Crystal record: Ti3NbW2Al2 (I4mm)

Ti3NbW2Al2 was modelled from Ti2WAl (P4/mmm) by replacing 25% of the Ti by Nb in an ordered pattern.

We optimised the atoms and lattice with plane-wave r2SCAN in our DFT code, keeping the symmetry. We then ran RPA@r2SCAN (VASP) on the result. For comparison we relaxed it with PBEsol (our DFT code).

Computing times, on virtual CPUs of a shared AMD EPYC server
Method | k-points | One run
r2SCAN (our DFT code) | 9×9×9 | 87 s on 1 CPU
PBEsol (our DFT code) | 9×9×9 | 50 s on 1 CPU
SCAN (VASP) | 9×9×9 | not given
rMS-RPBEl (VASP) | 9×9×9 | not given
RPA@r2SCAN (VASP) | n/a | not given
One run is the wall time to compute the 8-atom cell from scratch, at fixed geometry with those k-points, plus any analysis of its bands, orbitals and charges, which differs between methods. The RPA's time for a cell covers about twenty starts of its program, on the primitive cell and several k-meshes, which count as one run.

The RPA's numerical error is about 5 meV per atom in a crystal with a clear gap and 15 in one without, or at times three times that, so it doesn't resolve smaller differences. The density of states is a broadened average over interpolated bands, and can be 20% or more from the value at the Fermi level itself.

The crystal is tetragonal (I4mm). Its primitive cell in JSON:
{"lattice_angstrom": [[-3.2675, 3.2675, 0.0], [-3.2675, -3.2675, 0.0], [3.2675, 0.0, 6.1023]], "species": ["Al", "Al", "Nb", "Ti", "Ti", "Ti", "W", "W"], "fractional": [[0.2512, 0.7512, 0.5024], [0.7512, 0.2512, 0.5024], [0.1199, 0.1199, 0.2397], [0.6187, 0.6187, 0.2374], [0.3796, 0.3796, 0.7592], [0.8804, 0.8804, 0.7609], [0.9995, 0.4995, 0.999], [0.4995, 0.9995, 0.999]]}

At 0 K, r2SCAN finds no imaginary vibration at the zone centre. Its r2SCAN energy of mixing from Ti2WAl and Nb2WAl in the P4/mmm structure is −17 meV/atom. In RPA@r2SCAN (VASP), at the r2SCAN geometry, this crystal's energy of mixing from Ti2WAl and Nb2WAl in the P4/mmm structure is −16.6 meV/atom. Between two structures, the frozen 4f shell of W can add up to 5 meV per atom for each 1% by which their volumes differ.

Method | Formation energy (eV/atom) | Volume per atom (Å³) | Bulk modulus (GPa) | Density of states within 0.4 eV of E_F (states/eV per atom)
r2SCAN | −0.281 | 16.29 | n/a | 0.56
PBEsol | −0.261 | 15.96 | 162 | 0.61
RPA@r2SCAN | −0.229 | n/a | n/a | n/a

It has no band gap in r2SCAN, and the states at the Fermi level are mainly Ti d and W d.